Relaxed structures: Sr2AlBiO6

Hydrostatic pressure was applied to Sr2AlBiO6. The atoms and the lattice relaxed at each pressure.

Sr2AlBiO6 (Fm-3m), at 3 GPa, relaxed in r2SCAN (VASP):
{"group": "Fm-3m", "cell": {"a": 7.905}, "sites": [["Al", "4b", 0, 0, 0.5], ["Bi", "4a", 0, 0, 0], ["O", "24e", 0, 0, 0.2605], ["Sr", "8c", 0.25, 0.25, 0.25]]}

Sr2AlBiO6 (Fm-3m), at 3 GPa, relaxed in PBEsol (VASP):
{"group": "Fm-3m", "cell": {"a": 7.896}, "sites": [["Al", "4b", 0, 0, 0.5], ["Bi", "4a", 0, 0, 0], ["O", "24e", 0, 0, 0.2607], ["Sr", "8c", 0.25, 0.25, 0.25]]}

Sr2AlBiO6 (Fm-3m), at 6 GPa, relaxed in r2SCAN (VASP):
{"group": "Fm-3m", "cell": {"a": 7.86}, "sites": [["Al", "4b", 0, 0, 0.5], ["Bi", "4a", 0, 0, 0], ["O", "24e", 0, 0, 0.2607], ["Sr", "8c", 0.25, 0.25, 0.25]]}

Sr2AlBiO6 (Fm-3m), at 6 GPa, relaxed in PBEsol (VASP):
{"group": "Fm-3m", "cell": {"a": 7.85}, "sites": [["Al", "4b", 0, 0, 0.5], ["Bi", "4a", 0, 0, 0], ["O", "24e", 0, 0, 0.2609], ["Sr", "8c", 0.25, 0.25, 0.25]]}

Sr2AlBiO6 (Fm-3m), at 9 GPa, relaxed in r2SCAN (VASP):
{"group": "Fm-3m", "cell": {"a": 7.819}, "sites": [["Al", "4b", 0, 0, 0.5], ["Bi", "4a", 0, 0, 0], ["O", "24e", 0, 0, 0.2609], ["Sr", "8c", 0.25, 0.25, 0.25]]}

Sr2AlBiO6 (Fm-3m), at 9 GPa, relaxed in PBEsol (VASP):
{"group": "Fm-3m", "cell": {"a": 7.806}, "sites": [["Al", "4b", 0, 0, 0.5], ["Bi", "4a", 0, 0, 0], ["O", "24e", 0, 0, 0.2611], ["Sr", "8c", 0.25, 0.25, 0.25]]}
